Relaxed structures: MoN

The crystal structure of MoN was changed from P63mc to WC type, P63/mmc, zinc blende or C2/m. The composition was held, and the atoms and the lattice relaxed within each structure's symmetry.

MoN (P63/mmc), relaxed in PBE+D3(BJ):
{"group": "P6_3/mmc", "cell": {"a": 2.835, "c": 11.345}, "sites": [["Mo", "2a", 0, 0, 0], ["Mo", "2b", 0, 0, 0.25], ["N", "4f", "1/3", "2/3", 0.1292]]}
